Relaxed structures: Sr2HfTiO6

Biaxial strain was applied to Sr2HfTiO6 in the (001) plane. Positive strain is tensile. The atoms and the rest of the lattice relaxed, so that the only stress is the imposed one.

Sr2HfTiO6 (I4/m), +0.75% biaxial strain in the (001) plane, relaxed in PBE (VASP):
{"group": "I4/m", "cell": {"a": 5.712, "c": 8.085}, "sites": [["Hf", "2a", 0, 0, 0], ["O", "4e", 0, 0, 0.2562], ["O", "8h", 0.2072, 0.7188, 0.5], ["Sr", "4d", 0, 0.5, 0.25], ["Ti", "2b", 0, 0, 0.5]]}

Sr2HfTiO6 (I4/m), +1.5% biaxial strain in the (001) plane, relaxed in PBE (VASP):
{"group": "I4/m", "cell": {"a": 5.754, "c": 8.05}, "sites": [["Hf", "2a", 0, 0, 0], ["O", "4e", 0, 0, 0.2566], ["O", "8h", 0.2104, 0.7214, 0.5], ["Sr", "4d", 0, 0.5, 0.25], ["Ti", "2b", 0, 0, 0.5]]}

Sr2HfTiO6 (I4/m), +2.25% biaxial strain in the (001) plane, relaxed in PBE (VASP):
{"group": "I4/m", "cell": {"a": 5.797, "c": 8.017}, "sites": [["Hf", "2a", 0, 0, 0], ["O", "4e", 0, 0, 0.2571], ["O", "8h", 0.2134, 0.7236, 0.5], ["Sr", "4d", 0, 0.5, 0.25], ["Ti", "2b", 0, 0, 0.5]]}

Sr2HfTiO6 (I4/m), +2.25% biaxial strain in the (001) plane, other dimensions held, relaxed in PBE (VASP):
{"group": "I4/m", "cell": {"a": 5.797, "c": 8.123}, "sites": [["Hf", "2a", 0, 0, 0], ["O", "4e", 0, 0, 0.2565], ["O", "8h", 0.2127, 0.7233, 0.5], ["Sr", "4d", 0, 0.5, 0.25], ["Ti", "2b", 0, 0, 0.5]]}
